Relaxed structures: Sb8Se3

In Sb8Se3, one Se atom in 9 (3-fold site) was replaced by S, Br or Te. All runs used one cell of 33 atoms, in which the atoms and the lattice relaxed.

Sb8Se3 (C2/m), relaxed in r2SCAN+D3(BJ):
{"group": "C2/m", "cell": {"a": 7.272, "b": 4.2, "c": 21.17, "beta": 96.64}, "sites": [["Sb", "4i", 0.0509, 0.5, 0.6542], ["Sb", "4i", 0.0907, 0, 0.2716], ["Sb", "4i", 0.1388, 0.5, 0.9161], ["Sb", "4i", 0.1791, 0, 0.537], ["Se", "2a", 0, 0, 0], ["Se", "4i", 0.218, 0.5, 0.1538]]}

Sb8Se3 (C2/m), relaxed in rVV10:
{"group": "C2/m", "cell": {"a": 7.438, "b": 4.298, "c": 21.432, "beta": 96.65}, "sites": [["Sb", "4i", 0.0523, 0.5, 0.6572], ["Sb", "4i", 0.0894, 0, 0.2683], ["Sb", "4i", 0.1385, 0.5, 0.9151], ["Sb", "4i", 0.1791, 0, 0.5371], ["Se", "2a", 0, 0, 0], ["Se", "4i", 0.2184, 0.5, 0.1552]]}

Sb8Se3 (C2/m), relaxed in HSE06+D3(BJ):
{"group": "C2/m", "cell": {"a": 7.184, "b": 4.151, "c": 20.198, "beta": 96.79}, "sites": [["Sb", "4i", 0.0509, 0.5, 0.6525], ["Sb", "4i", 0.09, 0, 0.2699], ["Sb", "4i", 0.1378, 0.5, 0.9139], ["Sb", "4i", 0.1795, 0, 0.5386], ["Se", "2a", 0, 0, 0], ["Se", "4i", 0.2195, 0.5, 0.1587]]}

S substituting for Se (3-fold site) in Sb8Se3 (C2/m), 1 in 9, relaxed in r2SCAN+D3(BJ):
33
Lattice="6.2864 -3.6295 0.0007 6.2898 3.6353 0.0004 -2.0939 1.2089 20.9679" pbc="T T T"
Sb 6.287 -1.207 1.726
Sb 4.192 2.423 1.725
Sb 2.096 -1.21 1.751
Se 4.178 -2.412 3.207
Se 2.097 1.197 3.206
Se 6.302 1.221 3.206
Sb -0.003 0.001 5.683
Sb 4.196 0.004 5.686
Sb 8.385 0 5.686
Sb 2.096 -1.21 7.241
Sb 4.195 2.424 7.25
Sb 6.288 -1.21 7.25
Sb 4.191 -2.42 9.723
Sb 2.099 1.212 9.723
Sb 6.289 1.212 9.723
Sb 0.002 -0.001 11.274
Sb 4.194 0.001 11.282
Sb 8.386 0.003 11.282
Sb 2.104 -1.215 13.753
Sb 6.289 -1.2 13.753
Sb 4.187 2.419 13.752
Sb 4.197 -2.423 15.315
Sb 2.093 1.208 15.314
Sb 6.29 1.218 15.315
Se 4.193 0.001 17.713
Se 8.385 0.004 17.714
S 0 0 17.867
Sb 6.288 -1.254 19.171
Sb 2.058 -1.188 19.171
Sb 4.233 2.447 19.171
Se 4.165 -2.404 20.934
Se 2.125 1.227 20.935
Se 6.29 1.181 20.936

S substituting for Se (3-fold site) in Sb8Se3 (C2/m), 1 in 9, relaxed in rVV10:
33
Lattice="6.4293 -3.712 0.0021 6.4341 3.7202 0.001 -2.1382 1.2345 21.2342" pbc="T T T"
Sb 2.143 -1.237 1.795
Sb 6.431 -1.235 1.772
Sb 4.289 2.48 1.771
Se 4.276 -2.469 3.281
Se 2.146 1.227 3.28
Se 6.444 1.248 3.281
Sb -0.001 0.001 5.69
Sb 4.291 0.004 5.693
Sb 8.577 0.002 5.694
Sb 2.144 -1.238 7.276
Sb 6.432 -1.236 7.283
Sb 4.291 2.48 7.282
Sb 4.289 -2.476 9.841
Sb 2.147 1.239 9.84
Sb 6.435 1.241 9.841
Sb 0.003 -0.002 11.418
Sb 4.291 0.001 11.423
Sb 8.579 0.004 11.424
Sb 2.155 -1.244 13.986
Sb 6.435 -1.227 13.987
Sb 4.285 2.473 13.986
Sb 4.296 -2.481 15.574
Sb 2.143 1.234 15.574
Sb 6.437 1.247 15.575
Se 4.291 0 17.917
Se 8.579 0.003 17.918
S 0.005 -0.003 18.055
Sb 6.435 -1.287 19.398
Sb 2.103 -1.214 19.397
Sb 4.337 2.503 19.397
Se 4.263 -2.461 21.205
Se 6.437 1.207 21.204
Se 2.178 1.254 21.203

S substituting for Se (3-fold site) in Sb8Se3 (C2/m), 1 in 9, relaxed in HSE06+D3(BJ):
33
Lattice="6.2155 -3.5885 -0.0001 6.2165 3.5903 -0.0001 -2.0723 1.1965 20.0076" pbc="T T T"
Sb 2.072 -1.196 1.712
Sb 6.216 -1.196 1.692
Sb 4.145 2.393 1.692
Se 4.131 -2.385 3.159
Se 2.072 1.182 3.159
Se 6.229 1.205 3.159
Sb -0.004 0.002 5.392
Sb 4.147 0.003 5.393
Sb 8.288 -0.003 5.393
Sb 2.071 -1.196 6.944
Sb 6.215 -1.195 6.953
Sb 4.144 2.394 6.953
Sb 4.144 -2.393 9.241
Sb 2.072 1.197 9.241
Sb 6.216 1.198 9.241
Sb 0 0 10.791
Sb 4.144 0.001 10.794
Sb 8.288 0.001 10.794
Sb 2.081 -1.202 13.087
Sb 6.217 -1.183 13.087
Sb 4.134 2.387 13.087
Sb 4.152 -2.397 14.642
Sb 2.063 1.191 14.644
Sb 6.216 1.208 14.643
Se 4.144 0.001 16.813
Se 8.288 0.001 16.812
S 0 0 16.941
Sb 2.029 -1.171 18.249
Sb 6.215 -1.243 18.25
Sb 4.185 2.418 18.25
Se 4.114 -2.375 19.976
Se 2.101 1.214 19.976
Se 6.216 1.163 19.976

Br substituting for Se (3-fold site) in Sb8Se3 (C2/m), 1 in 9, relaxed in r2SCAN+D3(BJ):
33
Lattice="6.3488 -3.6655 0.0033 6.3637 3.6912 0.0016 -2.1082 1.2172 20.8755" pbc="T T T"
Se 6.292 -3.632 0.022
Se 4.286 0.033 0.026
Se 8.479 -0.037 0.028
Sb 6.367 -1.214 1.808
Sb 4.25 2.449 1.806
Sb 2.133 -1.231 1.919
Se 4.2 -2.425 3.244
Se 2.126 1.205 3.243
Se 6.383 1.248 3.244
Sb -0.008 0.005 5.68
Sb 4.244 0.013 5.679
Sb 8.474 0.009 5.681
Sb 2.118 -1.223 7.205
Sb 6.355 -1.214 7.224
Sb 4.243 2.46 7.222
Sb 4.236 -2.445 9.616
Sb 2.125 1.229 9.614
Sb 6.362 1.236 9.616
Sb 0.006 -0.003 11.147
Sb 4.244 0.005 11.152
Sb 8.481 0.014 11.154
Sb 2.119 -1.223 13.556
Sb 6.361 -1.225 13.559
Sb 4.257 2.46 13.558
Sb 4.229 -2.442 15.098
Sb 2.145 1.232 15.095
Sb 6.37 1.217 15.097
Br 0.013 -0.008 17.623
Se 4.247 0.011 17.762
Se 8.478 0.008 17.764
Sb 4.081 2.377 19.249
Sb 2.269 -1.31 19.266
Sb 6.345 -1.031 19.25

Br substituting for Se (3-fold site) in Sb8Se3 (C2/m), 1 in 9, relaxed in rVV10:
33
Lattice="6.4979 -3.7516 -0.0009 6.5019 3.7585 -0.0004 -2.168 1.2517 21.1605" pbc="T T T"
Sb 6.502 -1.249 1.824
Sb 4.337 2.504 1.824
Sb 2.169 -1.252 1.953
Se 4.321 -2.495 3.296
Se 2.169 1.236 3.296
Se 6.516 1.262 3.296
Sb -0.006 0.004 5.691
Sb 4.34 0.006 5.689
Sb 8.667 -0.003 5.689
Sb 2.168 -1.252 7.244
Sb 6.501 -1.249 7.259
Sb 4.336 2.505 7.26
Sb 4.328 -2.499 9.764
Sb 2.167 1.254 9.764
Sb 6.499 1.255 9.764
Sb 0 0 11.324
Sb 4.333 0.002 11.33
Sb 8.666 0.005 11.329
Sb 6.495 -1.254 13.848
Sb 2.155 -1.244 13.848
Sb 4.338 2.512 13.848
Sb 4.312 -2.489 15.414
Sb 6.498 1.236 15.413
Sb 2.182 1.265 15.414
Br -0.002 0.001 17.828
Se 4.329 0.006 17.924
Se 8.661 0.006 17.923
Sb 2.319 -1.339 19.463
Sb 6.495 -1.065 19.459
Sb 4.174 2.417 19.46
Se 4.282 -2.472 21.145
Se 6.499 1.203 21.143
Se 2.212 1.28 21.144

Br substituting for Se (3-fold site) in Sb8Se3 (C2/m), 1 in 9, relaxed in HSE06+D3(BJ):
33
Lattice="6.283 -3.6275 0.0043 6.2953 3.6488 0.0021 -2.0834 1.2028 19.8327" pbc="T T T"
Se 6.258 -3.613 0.019
Se 4.217 0.019 0.019
Se 8.387 -0.013 0.021
Sb 2.099 -1.212 1.834
Sb 6.292 -1.203 1.753
Sb 4.2 2.429 1.751
Se 4.172 -2.409 3.167
Se 2.104 1.195 3.166
Se 6.313 1.229 3.168
Sb -0.004 0.002 5.346
Sb 4.202 0.009 5.348
Sb 8.388 0.005 5.35
Sb 2.099 -1.212 6.866
Sb 6.292 -1.205 6.882
Sb 4.202 2.43 6.879
Sb 4.19 -2.419 9.109
Sb 2.104 1.214 9.107
Sb 6.296 1.22 9.109
Sb 0.006 -0.003 10.625
Sb 4.199 0.004 10.636
Sb 8.392 0.01 10.638
Sb 2.094 -1.209 12.872
Sb 6.293 -1.213 12.876
Sb 4.209 2.433 12.874
Sb 4.178 -2.412 14.405
Sb 2.124 1.221 14.403
Sb 6.299 1.199 14.406
Br 0.008 -0.005 16.695
Se 4.202 0.005 16.753
Se 8.392 0.007 16.755
Sb 4.052 2.34 18.25
Sb 2.255 -1.302 18.254
Sb 6.294 -1.03 18.252

Te substituting for Se (3-fold site) in Sb8Se3 (C2/m), 1 in 9, relaxed in r2SCAN+D3(BJ):
33
Lattice="6.3107 -3.6435 0.0016 6.3149 3.6507 0.0008 -2.0998 1.2123 21.1514" pbc="T T T"
Se 0.045 -0.026 0.066
Se 4.164 -0.023 0.066
Se 8.417 0.057 0.067
Sb 2.104 -1.215 1.796
Sb 6.313 -1.213 1.84
Sb 4.211 2.434 1.839
Se 4.233 -2.444 3.285
Se 2.105 1.244 3.283
Se 6.29 1.205 3.284
Sb 4.203 -0.002 5.749
Sb 0.007 -0.004 5.753
Sb 8.417 0.012 5.75
Sb 2.106 -1.216 7.317
Sb 6.313 -1.211 7.3
Sb 4.209 2.432 7.3
Sb 4.209 -2.43 9.766
Sb 2.106 1.215 9.765
Sb 6.315 1.219 9.766
Sb 0.002 -0.001 11.32
Sb 4.21 0.001 11.312
Sb 8.419 0.004 11.313
Sb 2.089 -1.206 13.767
Sb 6.315 -1.233 13.768
Sb 4.229 2.442 13.767
Sb 4.194 -2.421 15.324
Sb 2.124 1.225 15.324
Sb 6.316 1.199 15.324
Te 0.003 -0.002 17.771
Se 4.212 0.001 17.973
Se 8.42 0.003 17.974
Sb 2.158 -1.246 19.458
Sb 6.316 -1.154 19.46
Sb 4.162 2.401 19.459

Te substituting for Se (3-fold site) in Sb8Se3 (C2/m), 1 in 9, relaxed in rVV10:
33
Lattice="6.456 -3.7274 0.002 6.4612 3.7364 0.001 -2.1471 1.2396 21.4018" pbc="T T T"
Se 0.042 -0.024 0.064
Se 4.264 -0.021 0.064
Se 8.611 0.054 0.065
Sb 2.152 -1.242 1.841
Sb 6.458 -1.241 1.877
Sb 4.309 2.491 1.876
Se 4.324 -2.496 3.356
Se 6.442 1.238 3.354
Se 2.154 1.266 3.353
Sb 0.007 -0.004 5.76
Sb 4.302 -0.001 5.758
Sb 8.613 0.011 5.759
Sb 2.155 -1.244 7.349
Sb 6.46 -1.24 7.337
Sb 4.309 2.489 7.336
Sb 4.305 -2.486 9.882
Sb 2.156 1.245 9.881
Sb 6.462 1.247 9.882
Sb 0.003 -0.002 11.457
Sb 4.308 0.001 11.456
Sb 8.614 0.005 11.457
Sb 6.461 -1.262 13.988
Sb 2.137 -1.234 13.987
Sb 4.329 2.5 13.987
Sb 4.286 -2.475 15.57
Sb 6.463 1.222 15.57
Sb 2.178 1.256 15.569
Te 0.004 -0.002 17.976
Se 4.31 0.001 18.138
Se 8.615 0.004 18.139
Sb 2.213 -1.278 19.662
Sb 6.463 -1.176 19.663
Sb 4.255 2.455 19.662

Te substituting for Se (3-fold site) in Sb8Se3 (C2/m), 1 in 9, relaxed in HSE06+D3(BJ):
33
Lattice="6.2362 -3.6005 0.0029 6.2411 3.609 0.0014 -2.0717 1.1961 20.1587" pbc="T T T"
Se 0.052 -0.03 0.06
Se 4.107 -0.027 0.061
Se 8.318 0.066 0.063
Sb 2.079 -1.201 1.761
Sb 6.239 -1.198 1.793
Sb 4.162 2.406 1.792
Se 4.186 -2.417 3.231
Se 2.081 1.234 3.23
Se 6.214 1.19 3.231
Sb 0.011 -0.006 5.456
Sb 4.154 -0.004 5.456
Sb 8.322 0.013 5.457
Sb 2.082 -1.202 7.019
Sb 6.241 -1.198 7
Sb 4.164 2.403 6.999
Sb 4.16 -2.402 9.278
Sb 2.086 1.202 9.277
Sb 6.243 1.201 9.279
Sb 0.004 -0.002 10.822
Sb 4.163 0 10.823
Sb 8.323 0.004 10.825
Sb 2.061 -1.19 13.087
Sb 6.241 -1.225 13.088
Sb 4.186 2.417 13.087
Sb 4.136 -2.388 14.639
Sb 2.11 1.216 14.637
Sb 6.243 1.174 14.638
Te 0.006 -0.003 16.854
Se 4.165 -0.001 17.006
Se 8.324 0.003 17.008
Sb 2.14 -1.236 18.495
Sb 6.243 -1.136 18.496
Sb 4.11 2.37 18.494
